Relaxed structures: CuAu2Te4

One point defect at a time was put into CuAu2Te4: Cu vacancy; B interstitial. The perfect cell has 28 atoms. Its lattice was held, and the atoms relaxed.

A neutral Cu vacancy in CuAu2Te4 (C2/m), 28-atom cell, relaxed in PBEsol:
{"group": "C2/m", "cell": {"a": 14.747, "b": 8.492, "c": 12.849, "beta": 125.01}, "sites": [["Au", "4i", 0.1203, 0, 0.2449], ["Au", "4i", 0.125, 0.5, 0.2515], ["Au", "8j", 0.1258, 0.2478, 0.7568], ["Cu", "2b", 0, 0.5, 0], ["Cu", "4h", 0, 0.252, 0.5], ["Te", "4i", 0.116, 0, 0.897], ["Te", "4i", 0.1201, 0.5, 0.8956], ["Te", "4i", 0.1406, 0, 0.611], ["Te", "4i", 0.1422, 0.5, 0.6118], ["Te", "8j", 0.1143, 0.2486, 0.3856], ["Te", "8j", 0.1409, 0.2435, 0.1107]]}

A neutral B interstitial in CuAu2Te4 (C2/m), 28-atom cell, relaxed in PBEsol:
29
Lattice="0 8.4916 0 -4.2168 -4.2458 6.049 8.6343 -4.2458 6.0165" pbc="T T T"
Te -0.489 0.04 2.595
Te -0.489 4.204 2.596
Te 2.888 2.121 2.911
Te 2.505 -2.126 3.387
Au 0.046 2.122 4.312
Au -0.02 -2.124 4.353
Cu 2.524 2.123 5.363
Te -2.445 -2.117 5.503
Te -2.528 2.126 5.552
Te 3.986 -0.066 5.684
Te 3.987 4.309 5.685
Cu -4.101 -0.002 5.972
Cu -4.096 4.266 5.97
Cu 2.045 -2.119 6.13
Te 0.628 0.267 6.38
Te 0.629 3.979 6.381
Te 6.92 2.123 6.488
Te 7.079 -2.122 6.58
B 1.763 2.122 7.275
Au -1.974 -4.354 7.517
Au -1.976 0.105 7.515
Au 4.118 2.12 7.478
Au 4.39 -2.125 7.584
Te 1.67 -2.124 8.738
Te 4.826 -4.28 9.282
Te 4.826 0.029 9.282
Te 1.419 -6.371 9.387
Au 2.319 -4.123 10.589
Au 2.32 -0.126 10.591
